Relaxed structures: LaAg8Te6

Films of LaAg8Te6 were cut with (11-20) or (10-11) faces. Each has the bulk's composition, and bare surfaces. Indices refer to the conventional cell of the ordered crystal (R-3). The in-plane lattice was held at the bulk's, and all atoms relaxed.

The (11-20) surface of LaAg8Te6 (R-3), 7.6 Å film, relaxed in PBEsol:
30
Lattice="11.5655 0.0034 0 -1.558 8.5702 0 0 0 20.4389" pbc="T T F"
Te 10.358 0.595 6.682
Te 4.965 7.125 6.919
Te 1.958 4.012 7.298
Ag 8.988 2.52 7.775
Ag 2.383 6.753 7.878
Ag -0.613 4.419 8.203
Ag 7.011 8.314 8.512
Ag 0.239 1.65 8.711
La 4.78 4.555 8.697
Te -0.381 7.241 8.914
Te 8.07 4.62 9.102
Te 4.386 1.541 9.233
Ag 4.501 7.767 9.556
Ag 6.971 2.064 9.828
Ag 1.646 5 9.941
Ag 1.8 7.857 10.498
Ag 9.598 2.227 10.611
Ag 10.511 5.094 10.883
Te 0.618 2.746 11.206
Te 6.941 8.24 11.337
Te 3.827 5.616 11.525
Ag 4.764 2.636 11.728
La -1.335 8.302 11.742
Ag 8.001 4.546 11.927
Ag 4.058 8.438 12.236
Ag 1.063 6.104 12.561
Ag 7.581 1.77 12.664
Te 3.046 0.275 13.141
Te 10.046 5.736 13.52
Te 6.211 3.695 13.757

The (10-11) surface of LaAg8Te6 (R-3), 12.6 Å film, relaxed in PBEsol:
30
Lattice="8.7107 -0.0019 0 -3.3212 6.8451 0 0 0 25.0029" pbc="T T F"
Te 3.646 2.469 6.34
Ag 4.135 0.037 7.295
Te -0.532 2.581 7.528
Ag 1.955 4.095 7.71
Ag 1.94 1.354 8.439
Ag -0.358 4.904 8.929
La 5.349 2.733 9.008
Te 2.478 6.266 9.284
Te -2.783 5.96 9.506
Ag 0.008 2.373 10.304
Ag 3.504 0.206 10.603
Te 2.694 2.82 11.011
Ag -1.499 4.865 11.782
Ag 8.433 0.037 11.962
Te 6.517 2.133 11.977
Ag 2.349 0.965 13.04
Te 0.943 5.715 13.025
Ag 0.249 2.985 13.221
Te 4.766 5.028 13.992
Ag 7.278 0.797 14.4
Ag -1.258 5.477 14.699
Te 1.533 1.89 15.497
Te 4.982 1.582 15.719
La 2.111 5.115 15.995
Ag -0.892 2.946 16.074
Ag 5.52 6.494 16.564
Ag 5.505 3.753 17.293
Te -0.719 5.269 17.475
Ag 6.647 0.966 17.708
Te 3.815 5.379 18.663

The (10-11) surface of LaAg8Te6 (R-3), 12.6 Å film, relaxed in r2SCAN:
30
Lattice="8.942 -0.0172 0 -3.4214 7.0516 0 0 0 25.0029" pbc="T T F"
Te 3.728 2.571 6.303
Ag 4.166 0.076 7.174
Te -0.586 2.651 7.474
Ag 1.936 4.143 7.647
Ag 1.917 1.332 8.344
Ag -0.37 5.05 8.847
La 5.507 2.739 8.975
Te 2.372 6.409 9.178
Te -2.862 6.036 9.45
Ag 0.065 2.432 10.254
Ag 3.511 0.168 10.585
Te 2.776 2.817 10.964
Ag -1.583 4.983 11.78
Te 6.801 2.17 11.943
Ag 5.228 7.03 11.905
Ag 2.417 1.035 13.098
Te 0.844 5.895 13.06
Ag 0.285 3.099 13.223
Te 4.869 5.248 14.039
Ag 7.555 0.846 14.417
Ag -1.362 5.65 14.749
Te 1.565 2.046 15.553
Te 5.273 1.656 15.825
La 2.138 5.327 16.028
Ag -0.927 3.032 16.156
Ag -3.214 6.75 16.659
Ag 5.709 3.922 17.355
Te -0.711 5.432 17.529
Ag 6.9 0.937 17.829
Te 3.917 5.494 18.7
